Crystal record: KAg2MnO3 (Pnma)

The starting structure is that of KNa2GaO3 (Pnma), with Ga replaced by Mn, and Na replaced by Ag.

VASP relaxed the atoms and the lattice in PBE+U, with PBE PAW potentials (O, K_sv, Mn_pv, Ag), a 520 eV cutoff, Gaussian smearing of 0.05 eV, U = 3.9 eV on Mn d and 3×4×2 k-points along the computed cell's own vectors. r2SCAN was run once at that geometry, with no U, from the same starting spins. The spins are collinear and spin–orbit coupling is left out, so no moment has an orbital part. An atom's moment is the part within a sphere round it, so the atoms' moments needn't add up to the cell's. In a test, such moments on V to Ni lay typically 0.2 to 0.4 μB from measured ordered moments. In a test, a search of spin orders like the one below ended with antiparallel spins for three in four known antiferromagnets, and with parallel ones for seven in eight ferromagnets.

Computing times, on virtual CPUs of a shared Intel Xeon server
Method | k-points | Work | Runs | Total CPU time
PBE+U (VASP) | 3×4×2 | 1 cell of 28 atoms, relaxed | 12 | 9.9 h
r2SCAN (VASP) | 3×4×2 | 1 cell of 28 atoms, fixed geometry | 1 | 2 h
A total includes any relaxation, mostly from another method's geometry, and further runs for band edges, spin states, other properties or references, whose cells and meshes can differ.

A machine-learned potential finds that the relaxed structure, once disturbed, distorts and gains about 78 meV per atom or more. In a metal, r2SCAN tends to overstate moments. The PBE+U formation energy is against the pure elements, each relaxed by the same method but with no U on Mn. It includes the fitted corrections of Wang et al. (2021) that the Materials Project uses: −0.687 eV for each O and −1.668 eV for each Mn. In a test on known compounds, such values lay typically 0.05 eV per atom from measured enthalpies, and over 0.18 in one case of ten. It doesn't show whether the crystal is stable against other compounds.

The crystal is orthorhombic (Pnma). Its 28-atom cell in POSCAR format:
KAg2MnO3
1.0
6.7327 0 0
0 6.5197 0
0 0 10.1327
O K Mn Ag
12 4 4 8
Direct
0.2177 0.25 0.69
0 0.5 0
0 0 0
0.6426 0.25 0.1281
0.3574 0.75 0.8719
0.1426 0.25 0.3719
0.8574 0.75 0.6281
0.2823 0.75 0.19
0.5 0 0.5
0.5 0.5 0.5
0.7823 0.75 0.31
0.7177 0.25 0.81
0.1762 0.75 0.4638
0.3238 0.25 0.9638
0.8238 0.25 0.5362
0.6762 0.75 0.0362
0.3353 0.25 0.5161
0.8353 0.25 0.9839
0.1647 0.75 0.0161
0.6647 0.75 0.4839
0.4639 0.4722 0.2504
0.0361 0.5278 0.7504
0.9639 0.4722 0.2496
0.4639 0.0278 0.2504
0.5361 0.5278 0.7496
0.5361 0.9722 0.7496
0.0361 0.9722 0.7504
0.9639 0.0278 0.2496

Spin moments in μB, in the same order of atoms:
PBE+U: −0.10 −0.09 −0.09 −0.06 −0.06 −0.06 −0.06 −0.10 −0.09 −0.09 −0.10 −0.10 0.00 0.00 0.00 0.00 4.08 4.08 4.08 4.08 −0.02 −0.02 −0.02 −0.02 −0.02 −0.02 −0.02 −0.02
r2SCAN: −0.02 −0.02 −0.02 0.02 0.02 0.02 0.02 −0.02 −0.02 −0.02 −0.02 −0.02 0.00 0.00 0.00 0.00 3.79 3.79 3.79 3.79 0.01 0.01 0.01 0.01 0.01 0.01 0.01 0.01

Net spin moment of the 28-atom cell: PBE+U gives 16.00 μB, r2SCAN gives 16.00 μB
Formation energy: PBE+U gives −1.044 eV/atom
Volume: PBE+U gives 15.88 Å³ per atom

In PBE+U the state given has parallel spins, and no gap or one of under 0.1 eV. Its spins started with sizes of 5 μB on Mn. The crystal was first relaxed from a start with parallel spins, and two other patterns of signs were then tried at that geometry. The first state is the one given. The nearest other had antiparallel spins that cancel, and lay 34 meV per atom of Mn above it. An order that wasn't tried may lie lower. The relaxation kept the symmetry of the atoms and their starting spins. Any distortions of under 0.02 Å were then averaged out.